Cu6S3Se2Te (R3m)

This crystal was built from Zn6S3Se2Te (R3m; itself made from ZnS by substitution) by replacing Zn by Cu.

How was it computed?
r2SCAN: meta-GGA DFT (VASP), gave the structure
PBEsol: plane-wave DFT (VASP), relaxed for itself
MACE-MPA-0: machine-learned potential, relaxed for itself

Computing times, on virtual CPUs of a shared Intel Xeon server
Method | k-points | One run
r2SCAN (VASP) | 9×9×9 | 9.7 min on 16 CPUs
PBEsol (VASP) | 9×9×9 | 3.6 min on 8 CPUs
HSE06 (VASP) | 5×5×5 | 1.8 h on 16 CPUs
MACE-MPA-0 | n/a | under 1 s on 1 CPU
One run is the wall time to compute the 12-atom cell from scratch, at fixed geometry with those k-points, plus any analysis of its bands, orbitals and charges, which differs between methods.

The formation energy's elemental references include the S8 molecule. The density of states is a broadened average over interpolated bands, and can be 20% or more from the value at the Fermi level itself.

What does the calculation predict?
Property | Method and value
Formation energy (eV/atom) | r2SCAN gives −0.205, PBEsol gives −0.135, MACE-MPA-0 gives −0.150
Volume per atom (Å³) | r2SCAN gives 19.30, PBEsol gives 18.86, MACE-MPA-0 gives 20.11
Bulk modulus (GPa) | MACE-MPA-0 gives 65
Density of states within 0.4 eV of E_F (states/eV per atom) | r2SCAN gives 0.75, PBEsol gives 0.73

It has no band gap in r2SCAN.

What is known of its stability?
At 0 K, MACE-MPA-0 finds no imaginary vibration in a supercell of 48 atoms.

Where are the atoms?
data_Cu6S3Se2Te
_symmetry_space_group_name_H-M 'R3m'
_symmetry_Int_Tables_number 160
_cell_length_a 3.743
_cell_length_b 3.743
_cell_length_c 57.273
_cell_angle_alpha 90
_cell_angle_beta 90
_cell_angle_gamma 120
loop_
_atom_site_label
_atom_site_fract_x
_atom_site_fract_y
_atom_site_fract_z
S1 0 0 0.9579
S2 0 0 0.7935
S3 0 0 0.6766
Cu1 0 0 0.4496
Cu2 0 0 0.8323
Cu3 0 0 0.6136
Cu4 0 0 0.7146
Cu5 0 0 0.9977
Cu6 0 0 0.2228
Se1 0 0 0.5718
Se2 0 0 0.1821
Te1 0 0 0.4043